Trigonal Zr3Mo3C2N4 from first principles

This crystal was derived from Hf3Mo3C2N4 (P3m1; itself made from MoN by substitution) by replacing Hf by Zr.

r2SCAN: meta-GGA DFT (VASP), gave the structure
LDA: plane-wave DFT (GPAW), relaxed for itself
PET-MAD-S 1.6: machine-learned potential, relaxed for itself

Computing times, on virtual CPUs of a shared server
Method | k-points | One run
r2SCAN (VASP) | 12×12×2 | not given
r2SCAN (GPAW) | 12×12×2 | 8.3 min on 8 CPUs
LDA (GPAW) | 12×12×2 | 4.2 min on 6 CPUs
MS2 (GPAW) | 12×12×2 | 9.2 min on 8 CPUs
PET-MAD-S 1.6 | n/a | under 1 s on 1 CPU
One run is the wall time to compute the 12-atom cell from scratch, at fixed geometry with those k-points, plus any analysis of its bands, orbitals and charges, which differs between methods.

A machine-learned potential finds that this structure, once disturbed, distorts and gains at least 10 meV per atom. The density of states is a broadened average over interpolated bands, and can be 20% or more from the value at the Fermi level itself. The formation energy's elemental references include diamond-cubic C.

The crystal is trigonal (P3m1). Its primitive cell in POSCAR format:
Zr3Mo3C2N4
1.0
0 -2.6352 1.5214
0 2.6352 1.5214
-17.1295 0 0
C N Mo Zr
2 4 3 3
Direct
0.3333 0.6667 0.2614
0.6667 0.3333 0.4218
0.6667 0.3333 0.0832
0.3333 0.6667 0.5831
0.6667 0.3333 0.7415
0.3333 0.6667 0.915
0 0 0.3373
0 0 0.4994
0 0 0.6611
0 0 0.999
0 0 0.1692
0 0 0.828

Property | r2SCAN | LDA | PET-MAD-S 1.6
Formation energy (eV/atom) | −0.754 | −0.923 | −0.769
Volume per atom (Å³) | 11.45 | 10.88 | 11.51
Bulk modulus (GPa) | n/a | n/a | 260
Density of states within 0.4 eV of E_F (states/eV per atom) | 0.44 | 0.43 | n/a

It has no band gap in r2SCAN, and the states at the Fermi level are mainly Mo d and Zr d.

At 0 K, PET-MAD-S 1.6 finds it unstable, with imaginary vibration in a supercell of 48 atoms (down to 230i cm⁻¹).